Relaxed structures: GaAlNP

In GaAlNP, one N atom in 9 was replaced by C or O. All runs used one cell of 36 atoms, in which the atoms and the lattice relaxed.

C substituting for N in GaAlNP (P3m1), 1 in 9, relaxed in PBE (VASP):
{"group": "R3m", "cell": {"a": 10.406, "c": 17.769}, "sites": [["Al", "9b", 0.2209, 0.1105, 0.6799], ["Al", "9b", 0.2216, 0.4433, 0.6808], ["Al", "9b", 0.2218, 0.4436, 0.0143], ["C", "3a", 0, 0, 0.7054], ["Ga", "3a", 0, 0, 0.1523], ["Ga", "3a", 0, 0, 0.4861], ["Ga", "3a", 0, 0, 0.8165], ["Ga", "18c", 0.0017, 0.3343, 0.4849], ["N", "3a", 0, 0, 0.0402], ["N", "3a", 0, 0, 0.3731], ["N", "18c", 0.0023, 0.3338, 0.0396], ["P", "9b", 0.2208, 0.1104, 0.8797], ["P", "9b", 0.2212, 0.4425, 0.2105], ["P", "9b", 0.2219, 0.4438, 0.878]]}

O substituting for N in GaAlNP (P3m1), 1 in 9, spin-polarized, relaxed in PBE (VASP):
{"group": "R3m", "cell": {"a": 10.556, "c": 17.501}, "sites": [["Al", "9b", 0.2159, 0.4317, 0.3472], ["Al", "9b", 0.2216, 0.1108, 0.0133], ["Al", "9b", 0.2217, 0.1108, 0.3472], ["Ga", "3a", 0, 0, 0.1526], ["Ga", "3a", 0, 0, 0.4872], ["Ga", "3a", 0, 0, 0.823], ["Ga", "18c", 0.0006, 0.3349, 0.8201], ["N", "3a", 0, 0, 0.0383], ["N", "3a", 0, 0, 0.373], ["N", "18c", 0.0023, 0.3344, 0.0391], ["O", "3a", 0, 0, 0.706], ["P", "9b", 0.2213, 0.4426, 0.5427], ["P", "9b", 0.2216, 0.1108, 0.21], ["P", "9b", 0.2217, 0.1108, 0.5445]]}
